Relaxed structures: Ru

Films of Ru with (311) faces were cut to different thicknesses. Each has the bulk's composition, and bare surfaces. The in-plane lattice was held at the bulk's, and all atoms relaxed.

The (311) surface of Ru (Fm-3m), 4.6 Å film, relaxed in PBE (Quantum ESPRESSO):
4
Lattice="2.6934 0 0 -1.3467 4.4665 0 0 0 16.4465" pbc="T T F"
Ru 0 2.51 6.745
Ru 1.347 0.47 7.523
Ru 1.347 2.778 8.924
Ru 0 0.739 9.701

The (311) surface of Ru (Fm-3m), 6.9 Å film, relaxed in PBE (Quantum ESPRESSO):
6
Lattice="2.6934 0 0 -1.3467 4.4665 0 0 0 18.7441" pbc="T T F"
Ru 0 2.386 6.684
Ru 1.347 0.412 7.627
Ru 1.347 2.889 8.812
Ru 0 0.766 9.933
Ru 0 3.242 11.117
Ru 1.347 1.269 12.06

The (311) surface of Ru (Fm-3m), 9.2 Å film, relaxed in PBE (Quantum ESPRESSO):
8
Lattice="2.6934 0 0 -1.3467 4.4665 0 0 0 21.0418" pbc="T T F"
Ru 0 2.414 6.65
Ru 1.347 0.43 7.657
Ru 1.347 2.841 8.785
Ru 0 0.8 9.92
Ru 0 3.261 11.122
Ru 1.347 1.219 12.257
Ru 1.347 3.63 13.385
Ru 0 1.647 14.392

The (311) surface of Ru (Fm-3m), 11.5 Å film, relaxed in PBE (Quantum ESPRESSO):
10
Lattice="2.6934 0 0 -1.3467 4.4665 0 0 0 23.3394" pbc="T T F"
Ru 0 2.409 6.659
Ru 1.347 0.424 7.654
Ru 1.347 2.846 8.791
Ru 0 0.781 9.94
Ru 0 3.248 11.121
Ru 1.347 1.219 12.219
Ru 1.347 3.685 13.399
Ru 0 1.621 14.549
Ru 0 4.043 15.686
Ru 1.347 2.057 16.68
